Monoclinic CoPd2Ni6 from first principles

CoPd2Ni6 was built from FePd2Ni6 (C2/m) by replacing Fe by Co.

Method
Quantum ESPRESSO relaxed the cell in PBEsol, with GBRV 1.5 ultrasoft PBEsol pseudopotentials, cutoffs of 45 Ry for the orbitals and 360 Ry for the density, and Gaussian smearing of 0.1 eV. That geometry also served for r2SCAN (VASP). A copy was also relaxed with the machine-learned potential PET-OMat-S.

Computing times, on virtual CPUs of a shared Intel Xeon server
Method | k-points | One run
PBEsol (Quantum ESPRESSO) | 9×9×6 | 6.9 min on 16 CPUs
r2SCAN (VASP) | 9×9×6 | not given
PET-OMat-S | n/a | under 1 s on 1 CPU
PBEsol+DMFT (w2dynamics) | 10×10×6 | not given
One run is the wall time to compute the 9-atom cell from scratch, at fixed geometry with those k-points, plus any analysis of its bands, orbitals and charges, which differs between methods. DMFT's k-points and times are for primitive cells, which can have fewer atoms, and one run covers its bands and all the iterations of its loop.

The density of states is a broadened average over interpolated bands, and can be 20% or more from the value at the Fermi level itself. The spins were started parallel, and another order may lie lower.

Properties
Formation energy (eV/atom): PBEsol gives 0.031, PET-OMat-S gives 0.026
Spin moment per atom (μB): PBEsol gives 0.74, r2SCAN gives 0.78
Volume per atom (Å³): PBEsol gives 11.43, PET-OMat-S gives 11.87
Bulk modulus (GPa): PET-OMat-S gives 184
Density of states at E_F (states/eV per atom): PBEsol gives 1.37, r2SCAN gives 1.01

It has no band gap in PBEsol, and the states at the Fermi level are mainly Ni d. Dynamical mean-field theory (PBEsol+DMFT in w2dynamics; U = 7.3 eV and J = 0.88 eV on Co d; U = 8.5 eV and J = 0.93 eV on Ni d; U = 5.1 eV and J = 0.7 eV on Pd d) describes the paramagnet at 600 K. Such results depend on U and J. The paramagnet is a metal whose quasiparticles are damped, so its mass enhancement is rough. It has a mass enhancement of 3.1 and unscreened d moments of up to 1.6 μB.

Stability
At 0 K, PET-OMat-S finds no imaginary vibration in a supercell of 72 atoms. In PBEsol it is unstable against its elements.

Structure
The crystal is monoclinic, C2/m (No. 12), with a = 10.723 Å, b = 3.556 Å, c = 5.687 Å, β = 108.4°. Its sites are Co 2a (0, 0, 0); Ni 4i (0.1185, 0, 0.681), 4i (0.2242, 0, 0.325), 4i (0.3308, 0, 0.001); Pd 4i (0.5574, 0, 0.329).